Crystal record: Ga2In3BAsSb5 (Pmm2)

This crystal was derived from Ga2Al4AsSb5 (Pmm2; itself made from AlSb by substitution) by replacing Al by B, then replacing 75% of the B by In in an ordered pattern.

The geometry is from r2SCAN (VASP, 520 eV cutoff) under symmetry constraints. Values from PBEsol (VASP) and the machine-learned potential PET-OMAD-S follow a separate relaxation.

Computing times, on virtual CPUs of a shared Intel Xeon server
Method | k-points | One run
r2SCAN (VASP) | 8×3×6 | 2.8 min on 12 CPUs
PBEsol (VASP) | 8×3×6 | 3.5 min on 4 CPUs
PET-OMAD-S | n/a | under 1 s on 1 CPU
One run is the wall time to compute the 12-atom cell from scratch, at fixed geometry with those k-points, plus any analysis of its bands, orbitals and charges, which differs between methods.

The density of states is a broadened average over interpolated bands, and can be 20% or more from the value at the Fermi level itself.

The crystal is orthorhombic (Pmm2). Its primitive cell in extended XYZ format, in Å:
12
Lattice="4.307 0 0 0 12.9182 0 0 0 6.2301" pbc="T T T"
B 0 0 6.107
In 2.153 1.997 3.051
In 2.153 6.459 3.341
In 2.153 10.921 3.051
Ga 0 4.33 6.23
Ga 0 8.589 6.23
As 0 6.459 4.877
Sb 0 1.953 4.836
Sb 2.153 4.33 1.536
Sb 2.153 8.588 1.536
Sb 0 10.965 4.836
Sb 2.153 0 1.095

Method | Formation energy (eV/atom) | Volume per atom (Å³) | Bulk modulus (GPa) | Density of states within 0.4 eV of E_F (states/eV per atom)
r2SCAN | −0.063 | 28.89 | n/a | 0.06
PBEsol | 0.060 | 28.39 | n/a | 0.09
PET-OMAD-S | 0.046 | 28.27 | 51 | n/a

It has no band gap in r2SCAN.

At 0 K, PET-OMAD-S finds no imaginary vibration in a supercell of 48 atoms. Its r2SCAN energy of mixing from Ga2B4AsSb5 and Ga2In4AsSb5 in the Pmm2 structure is +65 meV/atom.